Relaxed structures: Zn2SSe

Films of Zn2SSe with (11-20) faces were cut to different thicknesses. Each has the bulk's composition, and bare surfaces. Indices refer to the conventional cell of the ordered crystal (R3m). On the cubic axes of the simpler crystal in which S and Se aren't told apart, (11-20) is of the type {110}. The in-plane lattice was held at the bulk's, and all atoms relaxed.

The (11-20) surface of Zn2SSe (R3m), 3.9 Å film, relaxed in PBE (GPAW):
8
Lattice="6.8431 0 0 -2.277 6.4467 0 0 0 14.9737" pbc="T T F"
Se -0.97 5.522 6.233
S 3.595 2.297 6.444
Zn 3.273 0.14 7.16
Zn 5.515 3.323 7.179
Zn 6.653 0.099 7.795
Zn 2.134 3.363 7.814
S 2.457 5.521 8.53
Se 0.168 2.299 8.741
